Relaxed structures: ScBiRu2O6

In ScBiRu2O6, one Sc atom in 4 was replaced by Mg, Al or Hf. All runs used one cell of 40 atoms, in which the atoms and the lattice relaxed.

Mg substituting for Sc in ScBiRu2O6 (R3), 1 in 4, relaxed in r2SCAN:
{"group": "R3", "cell": {"a": 10.886, "c": 13.704}, "sites": [["Bi", "3a", 0, 0, 0.9919], ["Bi", "9b", 0.0004, 0.5021, 0.9939], ["Mg", "3a", 0, 0, 0.508], ["O", "9b", 0.0089, 0.6882, 0.4554], ["O", "9b", 0.0098, 0.1882, 0.4557], ["O", "9b", 0.0103, 0.1567, 0.1209], ["O", "9b", 0.0122, 0.8043, 0.9534], ["O", "9b", 0.0137, 0.3069, 0.9518], ["O", "9b", 0.0273, 0.8725, 0.62], ["O", "9b", 0.1752, 0.0205, 0.7891], ["O", "9b", 0.1795, 0.1391, 0.285], ["Ru", "3a", 0, 0, 0.2123], ["Ru", "3a", 0, 0, 0.7155], ["Ru", "9b", 0.002, 0.4999, 0.2136], ["Ru", "9b", 0.165, 0.3345, 0.051], ["Sc", "9b", 0.0002, 0.501, 0.5062]]}

Mg substituting for Sc in ScBiRu2O6 (R3), 1 in 4, relaxed in PBEsol:
{"group": "R3", "cell": {"a": 11.011, "c": 12.902}, "sites": [["Bi", "3a", 0, 0, 0.0242], ["Bi", "9b", 0.1663, 0.8321, 0.3518], ["Mg", "3a", 0, 0, 0.4949], ["O", "9b", 0.0239, 0.1809, 0.2109], ["O", "9b", 0.0252, 0.6779, 0.2105], ["O", "9b", 0.0436, 0.3612, 0.7131], ["O", "9b", 0.0438, 0.8624, 0.7131], ["O", "9b", 0.137, 0.6811, 0.7115], ["O", "9b", 0.1534, 0.0102, 0.8798], ["O", "9b", 0.154, 0.126, 0.3745], ["O", "9b", 0.1554, 0.4766, 0.2101], ["Ru", "3a", 0, 0, 0.2755], ["Ru", "3a", 0, 0, 0.7854], ["Ru", "9b", 0.0008, 0.4982, 0.2765], ["Ru", "9b", 0.167, 0.3358, 0.1159], ["Sc", "9b", 0.0007, 0.5019, 0.5006]]}

Al substituting for Sc in ScBiRu2O6 (R3), 1 in 4, relaxed in r2SCAN:
{"group": "R3", "cell": {"a": 10.826, "c": 13.827}, "sites": [["Al", "3a", 0, 0, 0.517], ["Bi", "3a", 0, 0, 0.9946], ["Bi", "9b", 0.001, 0.4989, 0.9947], ["O", "9b", 0.0054, 0.6862, 0.4567], ["O", "9b", 0.0077, 0.1676, 0.4601], ["O", "9b", 0.0084, 0.3054, 0.9521], ["O", "9b", 0.0138, 0.1604, 0.1213], ["O", "9b", 0.0156, 0.8082, 0.9514], ["O", "9b", 0.0189, 0.8746, 0.6142], ["O", "9b", 0.1751, 0.4853, 0.4534], ["O", "9b", 0.1793, 0.1361, 0.2835], ["Ru", "3a", 0, 0, 0.213], ["Ru", "3a", 0, 0, 0.7188], ["Ru", "9b", 0.0063, 0.5067, 0.2124], ["Ru", "9b", 0.1691, 0.8304, 0.0503], ["Sc", "9b", 0.0009, 0.498, 0.5071]]}

Al substituting for Sc in ScBiRu2O6 (R3), 1 in 4, relaxed in PBEsol:
{"group": "R3", "cell": {"a": 10.961, "c": 12.966}, "sites": [["Al", "3a", 0, 0, 0.4802], ["Bi", "3a", 0, 0, 0.0298], ["Bi", "9b", 0.167, 0.8319, 0.35], ["O", "9b", 0.0229, 0.6738, 0.2087], ["O", "9b", 0.028, 0.1884, 0.2126], ["O", "9b", 0.0383, 0.3606, 0.7125], ["O", "9b", 0.0477, 0.8671, 0.716], ["O", "9b", 0.1401, 0.6848, 0.7147], ["O", "9b", 0.1436, 0.1222, 0.3774], ["O", "9b", 0.1563, 0.0143, 0.8816], ["O", "9b", 0.1686, 0.0071, 0.5375], ["Ru", "3a", 0, 0, 0.2668], ["Ru", "3a", 0, 0, 0.7873], ["Ru", "9b", 0.0047, 0.5018, 0.2786], ["Ru", "9b", 0.1679, 0.8269, 0.1159], ["Sc", "9b", 0.002, 0.498, 0.5014]]}

Hf substituting for Sc in ScBiRu2O6 (R3), 1 in 4, relaxed in r2SCAN:
{"group": "R3", "cell": {"a": 10.945, "c": 13.777}, "sites": [["Bi", "3a", 0, 0, 0.994], ["Bi", "9b", 0.1655, 0.3342, 0.3275], ["Hf", "3a", 0, 0, 0.5081], ["O", "9b", 0.007, 0.1805, 0.457], ["O", "9b", 0.0085, 0.685, 0.4554], ["O", "9b", 0.0114, 0.3062, 0.9526], ["O", "9b", 0.0126, 0.1572, 0.1215], ["O", "9b", 0.016, 0.8104, 0.9498], ["O", "9b", 0.0251, 0.874, 0.6191], ["O", "9b", 0.1756, 0.4873, 0.4542], ["O", "9b", 0.1799, 0.1392, 0.2857], ["Ru", "3a", 0, 0, 0.214], ["Ru", "3a", 0, 0, 0.7214], ["Ru", "9b", 0.0005, 0.5024, 0.716], ["Ru", "9b", 0.165, 0.8307, 0.5466], ["Sc", "9b", 0.1653, 0.3343, 0.8405]]}

Hf substituting for Sc in ScBiRu2O6 (R3), 1 in 4, relaxed in PBEsol (doubtful: it relaxed to a cell whose proportions differ from the given one's by over 8%):
{"group": "R3", "cell": {"a": 11.137, "c": 12.547}, "sites": [["Bi", "3a", 0, 0, 0.0239], ["Bi", "9b", 0.0014, 0.5009, 0.0283], ["Hf", "3a", 0, 0, 0.5078], ["O", "9b", 0.0228, 0.6827, 0.2112], ["O", "9b", 0.026, 0.1822, 0.2116], ["O", "9b", 0.0427, 0.3599, 0.7089], ["O", "9b", 0.044, 0.8589, 0.7094], ["O", "9b", 0.1418, 0.685, 0.7109], ["O", "9b", 0.1462, 0.1194, 0.3804], ["O", "9b", 0.1511, 0.0109, 0.8759], ["O", "9b", 0.1594, 0.4775, 0.2114], ["Ru", "3a", 0, 0, 0.27], ["Ru", "3a", 0, 0, 0.7759], ["Ru", "9b", 0.0015, 0.502, 0.78], ["Ru", "9b", 0.165, 0.8312, 0.605], ["Sc", "9b", 0, 0.4976, 0.5026]]}
